Relaxed structures: HfNi2Si2

The amount of Pb in HfNi2Si2 was varied, by putting it in place of one Ni atom in cells of 25 and 10 atoms. In each cell the atoms and the lattice relaxed.

Pb substituting for Ni in HfNi2Si2 (I4/mmm), 10% Pb, relaxed in r2SCAN:
{"group": "I-4", "cell": {"a": 8.416, "c": 9.882}, "sites": [["Hf", "2d", 0, 0.5, 0.75], ["Hf", "8g", 0.0945, 0.2009, 0.2576], ["Ni", "2b", 0, 0, 0.5], ["Ni", "8g", 0.0982, 0.6996, 0.4949], ["Ni", "8g", 0.0992, 0.7004, 0.0031], ["Pb", "2a", 0, 0, 0], ["Si", "4f", 0, 0.5, 0.1322], ["Si", "8g", 0.0999, 0.2015, 0.6241], ["Si", "8g", 0.1128, 0.2265, 0.8556]]}

Pb substituting for Ni in HfNi2Si2 (I4/mmm), 10% Pb, relaxed in PBEsol:
{"group": "I-4", "cell": {"a": 8.384, "c": 9.868}, "sites": [["Hf", "2d", 0, 0.5, 0.75], ["Hf", "8g", 0.0946, 0.2005, 0.2568], ["Ni", "2b", 0, 0, 0.5], ["Ni", "8g", 0.0985, 0.6996, 0.4939], ["Ni", "8g", 0.0993, 0.7002, 0.0031], ["Pb", "2a", 0, 0, 0], ["Si", "4f", 0, 0.5, 0.1325], ["Si", "8g", 0.0991, 0.2015, 0.6244], ["Si", "8g", 0.1131, 0.2269, 0.8557]]}

Pb substituting for Ni in HfNi2Si2 (I4/mmm), 10% Pb, relaxed in r2SCAN+SOC:
{"group": "I-4", "cell": {"a": 8.413, "c": 9.876}, "sites": [["Hf", "2d", 0, 0.5, 0.75], ["Hf", "8g", 0.0946, 0.2009, 0.2575], ["Ni", "2b", 0, 0, 0.5], ["Ni", "8g", 0.0982, 0.6996, 0.4948], ["Ni", "8g", 0.0992, 0.7005, 0.0031], ["Pb", "2a", 0, 0, 0], ["Si", "4f", 0, 0.5, 0.1322], ["Si", "8g", 0.0999, 0.2014, 0.6242], ["Si", "8g", 0.1128, 0.2264, 0.8558]]}

Pb substituting for Ni in HfNi2Si2 (I4/mmm), 10% Pb, relaxed in HSE06:
{"group": "I-4", "cell": {"a": 8.445, "c": 9.812}, "sites": [["Hf", "2d", 0, 0.5, 0.75], ["Hf", "8g", 0.0948, 0.2012, 0.2577], ["Ni", "2b", 0, 0, 0.5], ["Ni", "8g", 0.0974, 0.6996, 0.4956], ["Ni", "8g", 0.0985, 0.7025, 0.0029], ["Pb", "2a", 0, 0, 0], ["Si", "4f", 0, 0.5, 0.1308], ["Si", "8g", 0.1007, 0.2013, 0.6226], ["Si", "8g", 0.1128, 0.2267, 0.8562]]}

Pb substituting for Ni in HfNi2Si2 (I4/mmm), 25% Pb, relaxed in r2SCAN:
10
Lattice="3.8047 3.8047 0 3.7651 -3.7651 0 1.9023 1.9023 -5.2295" pbc="T T T"
Si 3.528 0.02 -4.102
Si 4.061 3.804 -4.102
Ni 3.775 -1.873 -2.615
Ni 1.892 0.01 -2.615
Pb 5.677 0.03 -2.615
Ni 3.795 1.912 -2.615
Si 1.903 1.646 -1.127
Si 5.687 2.179 -1.127
Hf 3.719 -3.719 0
Hf 3.831 -0.026 0

Pb substituting for Ni in HfNi2Si2 (I4/mmm), 25% Pb, relaxed in PBEsol:
10
Lattice="3.7891 3.7891 0 3.7483 -3.7483 0 1.8945 1.8945 -5.2237" pbc="T T T"
Si 3.511 0.021 -4.099
Si 4.047 3.789 -4.099
Ni 3.759 -1.864 -2.612
Ni 1.884 0.01 -2.612
Pb 5.653 0.031 -2.612
Ni 3.779 1.905 -2.612
Si 1.895 1.637 -1.125
Si 5.663 2.173 -1.125
Hf 3.698 -3.698 0
Hf 3.819 -0.03 0

Pb substituting for Ni in HfNi2Si2 (I4/mmm), 25% Pb, relaxed in r2SCAN+SOC:
10
Lattice="3.8042 3.8042 0 3.7635 -3.7635 0 1.9021 1.9021 -5.22" pbc="T T T"
Si 3.528 0.02 -4.094
Si 4.06 3.805 -4.094
Ni 3.774 -1.872 -2.61
Ni 1.892 0.01 -2.61
Pb 5.676 0.031 -2.61
Ni 3.794 1.912 -2.61
Si 1.901 1.647 -1.126
Si 5.687 2.178 -1.126
Hf 3.719 -3.719 0
Hf 3.828 -0.024 0

Pb substituting for Ni in HfNi2Si2 (I4/mmm), 25% Pb, relaxed in HSE06:
10
Lattice="3.8207 3.8207 0 3.7747 -3.7747 0 1.9103 1.9103 -5.1832" pbc="T T T"
Si 3.539 0.018 -4.058
Si 4.079 3.825 -4.058
Ni 3.786 -1.876 -2.592
Ni 1.899 0.012 -2.592
Pb 5.697 0.035 -2.592
Ni 3.809 1.922 -2.592
Si 1.906 1.652 -1.125
Si 5.713 2.192 -1.125
Hf 3.734 -3.734 0
Hf 3.838 -0.018 0
